Relaxed structures from a DFT study of InGaZnO4 (R3m) with Sn on 25% of the Ga sites (3.1×10²¹ cm⁻³); crystal with Ga and Zn in separate layers, periodic array of neutral dopants, at the undoped r2SCAN lattice

They can include metastable forms, forms that only their symmetry keeps from distorting, and reference structures, such as a clean host or a free molecule. Many lattices were held, and may come from another functional.

A doped cell (Ga3In4SnZn4O16), relaxed in r2SCAN on the undoped crystal's lattice:
{"group": "R3m", "cell": {"a": 6.621, "c": 25.765}, "sites": [["Ga", "9b", 0.0036, 0.5018, 0.0684], ["In", "3a", 0, 0, 0.2844], ["In", "9b", 0.0033, 0.5017, 0.2832], ["O", "3a", 0, 0, 0.1495], ["O", "3a", 0, 0, 0.4027], ["O", "3a", 0, 0, 0.5761], ["O", "3a", 0, 0, 0.9908], ["O", "9b", 0.0001, 0.5001, 0.9926], ["O", "9b", 0.0007, 0.5004, 0.5773], ["O", "9b", 0.0011, 0.5006, 0.1454], ["O", "9b", 0.015, 0.5075, 0.403], ["Sn", "3a", 0, 0, 0.0697], ["Zn", "3a", 0, 0, 0.5002], ["Zn", "9b", 0.0087, 0.5043, 0.5021]]}
